Relaxed structures: ScIr3

One point defect at a time was put into ScIr3: Ir vacancy; Sc-on-Ir antisite; Sc vacancy. The perfect cell has 32 atoms. Its lattice was held, and the atoms relaxed.

A neutral Ir vacancy in ScIr3 (Pm-3m), 32-atom cell, relaxed in r2SCAN:
{"group": "P4/mmm", "cell": {"a": 7.837, "c": 7.837}, "sites": [["Ir", "1b", 0, 0, 0.5], ["Ir", "1c", 0.5, 0.5, 0], ["Ir", "1d", 0.5, 0.5, 0.5], ["Ir", "2e", 0, 0.5, 0.5], ["Ir", "2f", 0, 0.5, 0], ["Ir", "8s", 0, 0.2479, 0.2586], ["Ir", "8t", 0.2506, 0.5, 0.244], ["Sc", "4j", 0.2399, 0.2399, 0], ["Sc", "4k", 0.2561, 0.2561, 0.5]]}

A neutral Ir vacancy in ScIr3 (Pm-3m), 32-atom cell, relaxed in PBEsol:
{"group": "P4/mmm", "cell": {"a": 7.792, "c": 7.792}, "sites": [["Ir", "1b", 0, 0, 0.5], ["Ir", "1c", 0.5, 0.5, 0], ["Ir", "1d", 0.5, 0.5, 0.5], ["Ir", "2e", 0, 0.5, 0.5], ["Ir", "2f", 0, 0.5, 0], ["Ir", "8s", 0, 0.2482, 0.2586], ["Ir", "8t", 0.2506, 0.5, 0.244], ["Sc", "4j", 0.2394, 0.2394, 0], ["Sc", "4k", 0.2557, 0.2557, 0.5]]}

A neutral Sc-on-Ir antisite in ScIr3 (Pm-3m), 32-atom cell, relaxed in r2SCAN:
{"group": "P4/mmm", "cell": {"a": 7.837, "c": 7.837}, "sites": [["Ir", "1b", 0, 0, 0.5], ["Ir", "1c", 0.5, 0.5, 0], ["Ir", "1d", 0.5, 0.5, 0.5], ["Ir", "2e", 0, 0.5, 0.5], ["Ir", "2f", 0, 0.5, 0], ["Ir", "8s", 0, 0.2506, 0.2511], ["Ir", "8t", 0.2502, 0.5, 0.2522], ["Sc", "1a", 0, 0, 0], ["Sc", "4j", 0.2607, 0.2607, 0], ["Sc", "4k", 0.2505, 0.2505, 0.5]]}

A neutral Sc-on-Ir antisite in ScIr3 (Pm-3m), 32-atom cell, relaxed in PBEsol:
{"group": "P4/mmm", "cell": {"a": 7.792, "c": 7.792}, "sites": [["Ir", "1b", 0, 0, 0.5], ["Ir", "1c", 0.5, 0.5, 0], ["Ir", "1d", 0.5, 0.5, 0.5], ["Ir", "2e", 0, 0.5, 0.5], ["Ir", "2f", 0, 0.5, 0], ["Ir", "8s", 0, 0.2506, 0.2515], ["Ir", "8t", 0.25, 0.5, 0.2518], ["Sc", "1a", 0, 0, 0], ["Sc", "4j", 0.2601, 0.2601, 0], ["Sc", "4k", 0.2508, 0.2508, 0.5]]}

A neutral Sc vacancy in ScIr3 (Pm-3m), 32-atom cell, relaxed in r2SCAN:
{"group": "Pm-3m", "cell": {"a": 7.837}, "sites": [["Ir", "12i", 0, 0.2398, 0.2398], ["Ir", "12j", 0.2522, 0.2522, 0.5], ["Sc", "1b", 0.5, 0.5, 0.5], ["Sc", "3c", 0, 0.5, 0.5], ["Sc", "3d", 0, 0, 0.5]]}

A neutral Sc vacancy in ScIr3 (Pm-3m), 32-atom cell, relaxed in PBEsol:
{"group": "Pm-3m", "cell": {"a": 7.792}, "sites": [["Ir", "12i", 0, 0.2403, 0.2403], ["Ir", "12j", 0.252, 0.252, 0.5], ["Sc", "1b", 0.5, 0.5, 0.5], ["Sc", "3c", 0, 0.5, 0.5], ["Sc", "3d", 0, 0, 0.5]]}
